InGa2NAs2 (Cm)

InGa2NAs2 was modelled from InGa2PAs2 (Cm; itself made from GaAs by substitution) by replacing P by N.

Method
The geometry is from r2SCAN (VASP, 520 eV cutoff) under symmetry constraints. Values from PBEsol (VASP) follow a separate relaxation.

Computing times, on virtual CPUs of a shared Intel Xeon server
Method | k-points | One run
r2SCAN (VASP) | 9×9×7 | 4.2 min on 4 CPUs
PBEsol (VASP) | 9×9×7 | 2.8 min on 2 CPUs
HSE12 (VASP) | 5×5×4 | 29 min on 16 CPUs
HSE06 (VASP) | 8×8×6 | 54 min on 16 CPUs
One run is the wall time to compute the 6-atom cell from scratch, at fixed geometry with those k-points, plus any analysis of its bands, orbitals and charges, which differs between methods. HSE06 (VASP) takes its exact exchange from every second k-point along each axis.

The thermal expansion is from quasi-harmonic theory to first order, for the perfect crystal. Against 74 measured crystals, r2SCAN's mean coefficient was typically 10% off, and one time in ten 30% or more. PBEsol's was no worse, at 9% and 21%. The phonons were computed in supercells, with k-meshes of their own and a smearing of 0.3 eV. The learned potential's expansion is only a rough guide: typically 10% off PBEsol's, and at times a third or more. A metal's electrons add a small part, which the learned potential leaves out. The heat capacity is that of harmonic phonons and any free electrons at the static lattice, with the work of expansion. Against 65 measured crystals, the heat capacity in r2SCAN or PBEsol was typically 1.5% off, and one time in ten 5% or more.

Properties
Formation energy (eV/atom): r2SCAN gives −0.253, PBEsol gives −0.146
Volume per atom (Å³): r2SCAN gives 19.91, PBEsol gives 19.75
Mean linear thermal expansion coefficient at 300 K (10⁻⁶/K): r2SCAN gives 7.25, PBEsol gives 6.37
Heat capacity at constant pressure at 300 K (J/(K·mol of atoms)): r2SCAN gives 22.5, PBEsol gives 22.6

It has no band gap in r2SCAN. It has none in HSE06 either.

Stability
At 0 K, r2SCAN finds no imaginary vibration at the zone centre.

Structure
data_InGa2NAs2
_symmetry_space_group_name_H-M 'Cm'
_symmetry_Int_Tables_number 8
_cell_length_a 12.772
_cell_length_b 3.808
_cell_length_c 5.373
_cell_angle_alpha 90
_cell_angle_beta 113.9
_cell_angle_gamma 90
loop_
_atom_site_label
_atom_site_fract_x
_atom_site_fract_y
_atom_site_fract_z
N1 0.843 0 0.1065
Ga1 0.9746 0 0.0094
Ga2 0.3378 0 0.2833
As1 0.4877 0 0.7452
As2 0.1673 0 0.3818
In1 0.6896 0 0.7238